Computed properties of Ta3NbRe2 (P4/mmm)

Ta3NbRe2 was modelled from Ta3NbMo2 (P4/mmm) by replacing Mo by Re.

Our DFT code relaxed the cell in r2SCAN, with our DFT code's soft PAW datasets, plane waves to 500 eV, Gaussian smearing of 0.1 eV. A copy was also relaxed with the hybrid HSE06 (our DFT code), PBEsol (our DFT code) and the machine-learned potential SevenNet-0.

Computing times, on virtual CPUs of a shared AMD EPYC server
Method | k-points | One run
r2SCAN (our DFT code) | 12×12×4 | 46 s on 1 CPU
r2SCAN (VASP) | 12×12×4 | not given
PBEsol (our DFT code) | 12×12×4 | 30 s on 1 CPU
r2SCAN+rVV10 (our DFT code) | 12×12×4 | 29 s on 1 CPU
MS-PBEl (VASP) | 12×12×4 | not given
HSE06 (our DFT code) | 10×10×3 | 35 s on 4 CPUs
HISS (our DFT code) | 10×10×3 | 38 s on 4 CPUs
SevenNet-0 | n/a | under 1 s on 1 CPU
PBEsol+DMFT (w2dynamics) | 12×12×4 | not given
One run is the wall time to compute the 6-atom cell from scratch, at fixed geometry with those k-points, plus any analysis of its bands, orbitals and charges, which differs between methods. DMFT's k-points and times are for primitive cells, which can have fewer atoms, and one run covers its bands and all the iterations of its loop.

HSE06 tends to make a metal's bands too wide and its moments too large, so a GGA is often nearer to measurement. The density of states is a broadened average over interpolated bands, and can be 20% or more from the value at the Fermi level itself.

Property | r2SCAN | HSE06 | PBEsol | SevenNet-0
Formation energy (eV/atom) | −0.364 | −0.437 | −0.302 | −0.280
Volume per atom (Å³) | 16.74 | 16.70 | 16.44 | 17.14
Bulk modulus (GPa) | n/a | 257 | 260 | 234
Density of states at E_F (states/eV per atom) | 0.40 | 0.35 | 0.41 | n/a
Shear modulus (GPa) | n/a | 128 | 123 | 33
Debye temperature from elasticity (K) | n/a | 360 | 351 | 187
Highest phonon at Γ (cm⁻¹) | 239 | 245 | 237 | 145

It has no band gap in r2SCAN. It has none in HSE06 or HISS either. Dynamical mean-field theory (PBEsol+DMFT in w2dynamics; U = 3 eV and J = 0.48 eV on Nb d) describes the paramagnet at 600 K. Such results depend on U and J. The paramagnet is a Fermi liquid. It has a mass enhancement of 1.0 and no large unscreened d moment.

At 0 K, r2SCAN finds no imaginary vibration at the zone centre.

The crystal is tetragonal (P4/mmm). Its primitive cell in JSON:
{"lattice_angstrom": [[3.2051, 0.0, 0.0], [0.0, 3.2051, 0.0], [0.0, 0.0, 9.7772]], "species": ["Nb", "Re", "Re", "Ta", "Ta", "Ta"], "fractional": [[0.5, 0.5, 0.5], [0.5, 0.5, 0.1626], [0.5, 0.5, 0.8374], [0.0, 0.0, 0.0], [0.0, 0.0, 0.3238], [0.0, 0.0, 0.6762]]}